Relaxed structures: Ca5Ir3S12

A uniaxial stress strained Ca5Ir3S12 along [1-100]. Positive strain is tensile. The atoms and the rest of the lattice relaxed, so that the only stress is the imposed one.

Ca5Ir3S12 (P-62m), relaxed in r2SCAN:
{"group": "P-62m", "cell": {"a": 11.248, "c": 3.709}, "sites": [["Ca", "2c", "1/3", "2/3", 0], ["Ca", "3f", 0, 0.2963, 0], ["Ir", "3g", 0, 0.6924, 0.5], ["S", "3f", 0, 0.5563, 0], ["S", "3f", 0, 0.8227, 0], ["S", "6k", 0.201, 0.4473, 0.5]]}

Ca5Ir3S12 (P-62m), relaxed in r2SCAN+D3(BJ)-ATM:
{"group": "P-62m", "cell": {"a": 11.154, "c": 3.704}, "sites": [["Ca", "2c", "1/3", "2/3", 0], ["Ca", "3f", 0, 0.2966, 0], ["Ir", "3g", 0, 0.6951, 0.5], ["S", "3f", 0, 0.5571, 0], ["S", "3f", 0, 0.8259, 0], ["S", "6k", 0.2004, 0.4477, 0.5]]}

Ca5Ir3S12 (P-62m), relaxed in HSE06:
{"group": "P-62m", "cell": {"a": 11.203, "c": 3.716}, "sites": [["Ca", "2c", "1/3", "2/3", 0], ["Ca", "3f", 0, 0.3, 0], ["Ir", "3g", 0, 0.6968, 0.5], ["S", "3f", 0, 0.5631, 0], ["S", "3f", 0, 0.8246, 0], ["S", "6k", 0.2011, 0.4476, 0.5]]}

Ca5Ir3S12 (P-62m), -0.8% uniaxial strain along [1-100], relaxed in r2SCAN:
{"group": "Amm2", "cell": {"a": 3.712, "b": 19.328, "c": 11.31}, "sites": [["Ca", "2a", 0, 0, 0.7026], ["Ca", "4d", 0, 0.1477, 0.1491], ["Ca", "4d", 0, 0.1675, 0.4997], ["Ir", "2b", 0.5, 0, 0.3086], ["Ir", "4e", 0.5, 0.1526, 0.8449], ["S", "2a", 0, 0, 0.179], ["S", "2a", 0, 0, 0.444], ["S", "4d", 0, 0.0876, 0.9111], ["S", "4d", 0, 0.2215, 0.7785], ["S", "4e", 0.5, 0.1007, 0.6521], ["S", "4e", 0.5, 0.124, 0.3251], ["S", "4e", 0.5, 0.2223, 0.0223]]}

Ca5Ir3S12 (P-62m), -0.8% uniaxial strain along [1-100], relaxed in PBEsol:
{"group": "Amm2", "cell": {"a": 3.712, "b": 18.923, "c": 11.073}, "sites": [["Ca", "2a", 0, 0, 0.7016], ["Ca", "4d", 0, 0.1486, 0.1496], ["Ca", "4d", 0, 0.167, 0.4996], ["Ir", "2b", 0.5, 0, 0.3012], ["Ir", "4e", 0.5, 0.1492, 0.8488], ["S", "2a", 0, 0, 0.1717], ["S", "2a", 0, 0, 0.4403], ["S", "4d", 0, 0.0842, 0.9147], ["S", "4d", 0, 0.2198, 0.7805], ["S", "4e", 0.5, 0.1003, 0.651], ["S", "4e", 0.5, 0.1249, 0.3247], ["S", "4e", 0.5, 0.2231, 0.0237]]}

Ca5Ir3S12 (P-62m), -0.8% uniaxial strain along [1-100], relaxed in HSE06:
{"group": "Amm2", "cell": {"a": 3.698, "b": 19.282, "c": 11.442}, "sites": [["Ca", "2a", 0, 0, 0.6958], ["Ca", "4d", 0, 0.1471, 0.1547], ["Ca", "4d", 0, 0.1717, 0.5015], ["Ir", "2b", 0.5, 0, 0.3113], ["Ir", "4e", 0.5, 0.1501, 0.8404], ["S", "2a", 0, 0, 0.1841], ["S", "2a", 0, 0, 0.4396], ["S", "4d", 0, 0.087, 0.9082], ["S", "4d", 0, 0.2184, 0.7794], ["S", "4e", 0.5, 0.1011, 0.6481], ["S", "4e", 0.5, 0.1246, 0.3306], ["S", "4e", 0.5, 0.2172, 0.0216]]}

Ca5Ir3S12 (P-62m), +0.8% uniaxial strain along [1-100], relaxed in r2SCAN:
{"group": "Amm2", "cell": {"a": 3.704, "b": 19.639, "c": 11.196}, "sites": [["Ca", "2a", 0, 0, 0.2951], ["Ca", "4d", 0, 0.1486, 0.853], ["Ca", "4d", 0, 0.1656, 0.4996], ["Ir", "2b", 0.5, 0, 0.6931], ["Ir", "4e", 0.5, 0.1557, 0.1527], ["S", "2a", 0, 0, 0.5567], ["S", "2a", 0, 0, 0.8241], ["S", "4d", 0, 0.09, 0.089], ["S", "4d", 0, 0.2225, 0.2221], ["S", "4e", 0.5, 0.1003, 0.3457], ["S", "4e", 0.5, 0.1225, 0.6769], ["S", "4e", 0.5, 0.2252, 0.9766]]}

Ca5Ir3S12 (P-62m), +0.8% uniaxial strain along [1-100], relaxed in PBEsol:
{"group": "Amm2", "cell": {"a": 3.704, "b": 19.228, "c": 10.963}, "sites": [["Ca", "2a", 0, 0, 0.2972], ["Ca", "4d", 0, 0.1492, 0.8518], ["Ca", "4d", 0, 0.1663, 0.4997], ["Ir", "2b", 0.5, 0, 0.7003], ["Ir", "4e", 0.5, 0.1512, 0.1493], ["S", "2a", 0, 0, 0.5603], ["S", "2a", 0, 0, 0.8311], ["S", "4d", 0, 0.086, 0.0851], ["S", "4d", 0, 0.2203, 0.2204], ["S", "4e", 0.5, 0.0999, 0.3475], ["S", "4e", 0.5, 0.1233, 0.6763], ["S", "4e", 0.5, 0.2251, 0.9755]]}

Ca5Ir3S12 (P-62m), +0.8% uniaxial strain along [1-100], relaxed in HSE06:
{"group": "Amm2", "cell": {"a": 3.717, "b": 19.593, "c": 11.053}, "sites": [["Ca", "2a", 0, 0, 0.2989], ["Ca", "4d", 0, 0.1521, 0.8529], ["Ca", "4d", 0, 0.1626, 0.4997], ["Ir", "2b", 0.5, 0, 0.7046], ["Ir", "4e", 0.5, 0.1558, 0.1443], ["S", "2a", 0, 0, 0.5683], ["S", "2a", 0, 0, 0.8346], ["S", "4d", 0, 0.0901, 0.0882], ["S", "4d", 0, 0.22, 0.2162], ["S", "4e", 0.5, 0.1005, 0.3419], ["S", "4e", 0.5, 0.1219, 0.6802], ["S", "4e", 0.5, 0.2289, 0.9734]]}

Ca5Ir3S12 (P-62m), +1.6% uniaxial strain along [1-100], relaxed in r2SCAN:
{"group": "Amm2", "cell": {"a": 3.699, "b": 19.795, "c": 11.152}, "sites": [["Ca", "2a", 0, 0, 0.2942], ["Ca", "4d", 0, 0.149, 0.8537], ["Ca", "4d", 0, 0.1648, 0.4992], ["Ir", "2b", 0.5, 0, 0.6935], ["Ir", "4e", 0.5, 0.157, 0.1518], ["S", "2a", 0, 0, 0.5568], ["S", "2a", 0, 0, 0.8252], ["S", "4d", 0, 0.0911, 0.0893], ["S", "4d", 0, 0.2229, 0.2226], ["S", "4e", 0.5, 0.1002, 0.3447], ["S", "4e", 0.5, 0.1218, 0.6776], ["S", "4e", 0.5, 0.2263, 0.9762]]}

Ca5Ir3S12 (P-62m), +1.6% uniaxial strain along [1-100], relaxed in PBEsol:
{"group": "Amm2", "cell": {"a": 3.699, "b": 19.381, "c": 10.916}, "sites": [["Ca", "2a", 0, 0, 0.2965], ["Ca", "4d", 0, 0.1496, 0.8525], ["Ca", "4d", 0, 0.1657, 0.4992], ["Ir", "2b", 0.5, 0, 0.7007], ["Ir", "4e", 0.5, 0.1524, 0.1485], ["S", "2a", 0, 0, 0.5606], ["S", "2a", 0, 0, 0.8324], ["S", "4d", 0, 0.087, 0.0853], ["S", "4d", 0, 0.2206, 0.2208], ["S", "4e", 0.5, 0.0997, 0.3466], ["S", "4e", 0.5, 0.1225, 0.6769], ["S", "4e", 0.5, 0.2261, 0.975]]}

Ca5Ir3S12 (P-62m), +1.6% uniaxial strain along [1-100], relaxed in r2SCAN+D3(BJ)-ATM:
{"group": "Amm2", "cell": {"a": 3.695, "b": 19.626, "c": 11.051}, "sites": [["Ca", "2a", 0, 0, 0.2951], ["Ca", "4d", 0, 0.1491, 0.8532], ["Ca", "4d", 0, 0.1653, 0.4992], ["Ir", "2b", 0.5, 0, 0.6965], ["Ir", "4e", 0.5, 0.155, 0.1504], ["S", "2a", 0, 0, 0.5578], ["S", "2a", 0, 0, 0.8288], ["S", "4d", 0, 0.0891, 0.0874], ["S", "4d", 0, 0.2222, 0.2221], ["S", "4e", 0.5, 0.0999, 0.3456], ["S", "4e", 0.5, 0.1222, 0.6774], ["S", "4e", 0.5, 0.2261, 0.9756]]}

Ca5Ir3S12 (P-62m), +1.6% uniaxial strain along [1-100], relaxed in HSE06:
{"group": "Amm2", "cell": {"a": 3.712, "b": 19.748, "c": 11.02}, "sites": [["Ca", "2a", 0, 0, 0.2987], ["Ca", "4d", 0, 0.1525, 0.8531], ["Ca", "4d", 0, 0.1625, 0.4991], ["Ir", "2b", 0.5, 0, 0.7042], ["Ir", "4e", 0.5, 0.1565, 0.1442], ["S", "2a", 0, 0, 0.5684], ["S", "2a", 0, 0, 0.8347], ["S", "4d", 0, 0.0909, 0.0887], ["S", "4d", 0, 0.2202, 0.2167], ["S", "4e", 0.5, 0.1001, 0.3417], ["S", "4e", 0.5, 0.1213, 0.6804], ["S", "4e", 0.5, 0.2293, 0.9732]]}

Ca5Ir3S12 (P-62m), +1.6% uniaxial strain along [1-100], other dimensions held, relaxed in r2SCAN:
{"group": "Amm2", "cell": {"a": 3.708, "b": 19.795, "c": 11.249}, "sites": [["Ca", "2a", 0, 0, 0.2938], ["Ca", "4d", 0, 0.1482, 0.8537], ["Ca", "4d", 0, 0.1651, 0.4994], ["Ir", "2b", 0.5, 0, 0.6899], ["Ir", "4e", 0.5, 0.1582, 0.1542], ["S", "2a", 0, 0, 0.5555], ["S", "2a", 0, 0, 0.8211], ["S", "4d", 0, 0.0923, 0.0911], ["S", "4d", 0, 0.2235, 0.2228], ["S", "4e", 0.5, 0.1004, 0.345], ["S", "4e", 0.5, 0.1221, 0.6771], ["S", "4e", 0.5, 0.2256, 0.9765]]}

Ca5Ir3S12 (P-62m), +1.6% uniaxial strain along [1-100], other dimensions held, relaxed in PBEsol:
{"group": "Amm2", "cell": {"a": 3.709, "b": 19.381, "c": 11.013}, "sites": [["Ca", "2a", 0, 0, 0.2969], ["Ca", "4d", 0, 0.1494, 0.8521], ["Ca", "4d", 0, 0.1659, 0.4994], ["Ir", "2b", 0.5, 0, 0.6992], ["Ir", "4e", 0.5, 0.1525, 0.1497], ["S", "2a", 0, 0, 0.5603], ["S", "2a", 0, 0, 0.8296], ["S", "4d", 0, 0.0874, 0.0862], ["S", "4d", 0, 0.2205, 0.2207], ["S", "4e", 0.5, 0.1, 0.3465], ["S", "4e", 0.5, 0.1228, 0.6766], ["S", "4e", 0.5, 0.2254, 0.9759]]}

Ca5Ir3S12 (P-62m), +1.6% uniaxial strain along [1-100], other dimensions held, relaxed in HSE06:
{"group": "Amm2", "cell": {"a": 3.711, "b": 19.748, "c": 11.222}, "sites": [["Ca", "2a", 0, 0, 0.2983], ["Ca", "4d", 0, 0.1514, 0.8531], ["Ca", "4d", 0, 0.1627, 0.4995], ["Ir", "2b", 0.5, 0, 0.699], ["Ir", "4e", 0.5, 0.1583, 0.1476], ["S", "2a", 0, 0, 0.5664], ["S", "2a", 0, 0, 0.8276], ["S", "4d", 0, 0.0927, 0.0918], ["S", "4d", 0, 0.2216, 0.217], ["S", "4e", 0.5, 0.1009, 0.3417], ["S", "4e", 0.5, 0.122, 0.6795], ["S", "4e", 0.5, 0.2284, 0.9742]]}
